Computed properties of KNa3S2 (P-4m2)

KNa3S2 was built from KNa3Se2 (P-4m2) by replacing Se by S.

We optimised the atoms and lattice with plane-wave r2SCAN in VASP, keeping the symmetry. We then ran the hybrid HSE06 (VASP) on the result.

Computing times, on virtual CPUs of a shared Intel Xeon server
Method | k-points | One run
r2SCAN (VASP) | 6×6×4 | 2 min on 1 CPU
r2SCAN+D4 (VASP) | 6×6×4 | 3 min on 1 CPU
DSH (VASP) | 3×3×2 | 1.7 min on 1 CPU
HSE06 (VASP) | 4×4×3 | 84 s on 8 CPUs
HSE06+BSE (VASP) | 8×8×5 | 25 min on 16 CPUs
One run is the wall time to compute the 6-atom cell from scratch, at fixed geometry with those k-points, plus any analysis of its bands, orbitals and charges, which differs between methods. One run of DSH (VASP) leaves out the run for its permittivity. Semilocal runs correct the energies, forces and stresses of HSE06 (VASP) for a coarse k-mesh, and a single run's time leaves them out. The time of a method with +BSE in its name includes its semilocal bands and screening, but not the run whose gap it borrows.

The formation energy's elemental references include the S8 molecule. For the thermal conductivity, force constants were fitted to randomly displaced supercells, with k-meshes of their own, for the phonons' Boltzmann equation with three-phonon, four-phonon and isotope scattering. The crystal is perfect, ordered and at its 0 K volume, and conduction and scattering by electrons are left out. With r2SCAN or PBEsol, half of about 90 measured crystals came within a fifth and nine in ten within a factor of 2, not counting the softest and most anharmonic, for which no value is given. Heat that tunnels between modes is added, by Wigner's formula. Where no program gave Born charges under r2SCAN, PBEsol's were used, which in eleven tests changed a value by up to 4%. Where vibrations are sensitive to thermal motion, as here, PBEsol has typically come out a sixth too low. A random alloy can conduct several times less than an ordered one, and tens of times less if its masses differ widely. The HSE06 k-mesh is coarse, which can put its gap about 0.05 eV off.

The crystal is tetragonal (P-4m2). Its primitive cell in extended XYZ format, in Å:
6
Lattice="4.7865 0 0 0 4.7865 0 0 0 6.7493" pbc="T T T"
Na 2.393 2.393 0
Na 2.393 2.393 3.375
Na 0 0 3.375
K 0 0 0
S 0 2.393 1.825
S 2.393 0 4.924

Band gap (eV): r2SCAN gives 2.91, HSE06 gives 3.38
Formation energy (eV/atom): r2SCAN gives −1.231
Volume per atom (Å³): r2SCAN gives 25.77
Mean lattice thermal conductivity at 300 K (W/(m K)): r2SCAN gives 1.29

In r2SCAN the gap is nearly direct; the valence edge is mainly S p; the conduction edge is mainly Na s and S s. The hybrid DSH in the program VASP disagrees on the band gap, giving 4.57 eV. Excitons were added by the Bethe-Salpeter equation (HSE06+BSE, in VASP), on r2SCAN bands moved rigidly to the gap of HSE06. In tests, such excitons' binding energies lay 10 to 90% above those of published calculations. The ions are held still. In a polar crystal their screening weakens the real binding, at times severalfold if it is well under 1 eV. The equation's k-mesh and limited bands can put its refractive index 5% off, or 10% near the absorption edge. HSE06's gap is often 1 to 3 eV too narrow in a wide-gap crystal, and about 1 eV in a thin film, which puts the excitons too low by as much, and an index up to 15% too high. In HSE06+BSE, the lowest direct exciton's binding energy is 0.57 eV, the lowest bright exciton's energy is 2.85 eV and the mean refractive index at 589 nm is 2.27. The binding energy counts from the smallest direct gap, and that exciton is bright.

At 0 K, PBEsol in the program VASP finds no imaginary vibration at the zone centre.